Relaxed structures: Sr2AlTaO6

In Sr2AlTaO6, every Ta atom was replaced by Nb or Bi. Each began in the structure of Sr2AlTaO6, and the atoms and the lattice relaxed within its symmetry.

Sr2AlBiO6 (P4/mmm), unstable to distortion according to a learned potential, relaxed in r2SCAN (VASP):
{"group": "P4/mmm", "cell": {"a": 4.031, "c": 7.956}, "sites": [["Al", "1a", 0, 0, 0], ["Bi", "1b", 0, 0, 0.5], ["O", "2e", 0, 0.5, 0.5], ["O", "2f", 0, 0.5, 0], ["O", "2g", 0, 0, 0.2408], ["Sr", "2h", 0.5, 0.5, 0.2124]]}

Sr2AlBiO6 (P4/mmm), held on the lattice of Sr2AlTaO6, relaxed in r2SCAN (VASP):
{"group": "P4/mmm", "cell": {"a": 3.932, "c": 7.813}, "sites": [["Al", "1a", 0, 0, 0], ["Bi", "1b", 0, 0, 0.5], ["O", "2e", 0, 0.5, 0.5], ["O", "2f", 0, 0.5, 0], ["O", "2g", 0, 0, 0.2406], ["Sr", "2h", 0.5, 0.5, 0.2135]]}
